Relaxed structures: Co3Pd

One point defect at a time was put into Co3Pd: Co vacancy (next to 8 Co and 4 Pd); Pd vacancy; O interstitial. The perfect cell has 32 atoms. Its lattice was held, and the atoms relaxed.

Co3Pd (P4/mmm), spin-polarized, relaxed in r2SCAN:
{"group": "P4/mmm", "cell": {"a": 2.609, "c": 7.056}, "sites": [["Co", "1a", 0, 0, 0], ["Co", "2h", 0.5, 0.5, 0.2293], ["Pd", "1b", 0, 0, 0.5]]}

A neutral Co vacancy (next to 8 Co and 4 Pd) in Co3Pd (P4/mmm), 32-atom cell, spin-polarized, relaxed in r2SCAN:
{"group": "I4mm", "cell": {"a": 7.379, "c": 14.112}, "sites": [["Co", "2a", 0, 0, 0.3824], ["Co", "2a", 0, 0, 0.6148], ["Co", "2a", 0, 0, 0.8882], ["Co", "4b", 0, 0.5, 0.1145], ["Co", "4b", 0, 0.5, 0.3855], ["Co", "8c", 0.2461, 0.2461, 0.6149], ["Co", "8c", 0.2495, 0.2495, 0.8857], ["Co", "8d", 0, 0.2471, 0.0018], ["Co", "8d", 0, 0.2491, 0.4996], ["Pd", "8d", 0, 0.2488, 0.247], ["Pd", "8d", 0, 0.2501, 0.7509]]}

A neutral Co vacancy (next to 8 Co and 4 Pd) in Co3Pd (P4/mmm), 32-atom cell, spin-polarized, relaxed in PBEsol:
{"group": "I4mm", "cell": {"a": 7.254, "c": 14.077}, "sites": [["Co", "2a", 0, 0, 0.3826], ["Co", "2a", 0, 0, 0.6153], ["Co", "2a", 0, 0, 0.8882], ["Co", "4b", 0, 0.5, 0.1158], ["Co", "4b", 0, 0.5, 0.3853], ["Co", "8c", 0.2475, 0.2475, 0.6146], ["Co", "8c", 0.2496, 0.2496, 0.8854], ["Co", "8d", 0, 0.2485, 0.4991], ["Co", "8d", 0, 0.2503, 0.0016], ["Pd", "8d", 0, 0.2487, 0.248], ["Pd", "8d", 0, 0.2501, 0.7506]]}

A neutral Pd vacancy in Co3Pd (P4/mmm), 32-atom cell, spin-polarized, relaxed in r2SCAN:
{"group": "I4/mmm", "cell": {"a": 7.379, "c": 14.112}, "sites": [["Co", "4d", 0, 0.5, 0.25], ["Co", "4e", 0, 0, 0.2513], ["Co", "8f", 0.25, 0.25, 0.25], ["Co", "16n", 0, 0.2451, 0.1354], ["Co", "16n", 0, 0.2507, 0.3664], ["Pd", "2b", 0, 0, 0.5], ["Pd", "4c", 0, 0.5, 0], ["Pd", "8h", 0.2359, 0.2359, 0]]}

A neutral Pd vacancy in Co3Pd (P4/mmm), 32-atom cell, spin-polarized, relaxed in PBEsol:
{"group": "I4/mmm", "cell": {"a": 7.254, "c": 14.077}, "sites": [["Co", "4d", 0, 0.5, 0.25], ["Co", "4e", 0, 0, 0.2508], ["Co", "8f", 0.25, 0.25, 0.25], ["Co", "16n", 0, 0.2491, 0.1355], ["Co", "16n", 0, 0.2499, 0.3666], ["Pd", "2b", 0, 0, 0.5], ["Pd", "4c", 0, 0.5, 0], ["Pd", "8h", 0.2342, 0.2342, 0]]}

A neutral O interstitial in Co3Pd (P4/mmm), 32-atom cell, spin-polarized, relaxed in r2SCAN:
{"group": "I4/mmm", "cell": {"a": 7.379, "c": 14.112}, "sites": [["Co", "4e", 0, 0, 0.1388], ["Co", "4e", 0, 0, 0.3629], ["Co", "8g", 0, 0.5, 0.1378], ["Co", "16m", 0.2472, 0.2472, 0.3631], ["Co", "16n", 0, 0.2495, 0.2495], ["O", "2a", 0, 0, 0], ["Pd", "8i", 0, 0.2739, 0], ["Pd", "8j", 0, 0.2425, 0.5]]}

A neutral O interstitial in Co3Pd (P4/mmm), 32-atom cell, spin-polarized, relaxed in PBEsol:
{"group": "I4/mmm", "cell": {"a": 7.254, "c": 14.077}, "sites": [["Co", "4e", 0, 0, 0.1372], ["Co", "4e", 0, 0, 0.3638], ["Co", "8g", 0, 0.5, 0.1376], ["Co", "16m", 0.2454, 0.2454, 0.3633], ["Co", "16n", 0, 0.2492, 0.2486], ["O", "2a", 0, 0, 0], ["Pd", "8i", 0, 0.273, 0], ["Pd", "8j", 0, 0.243, 0.5]]}
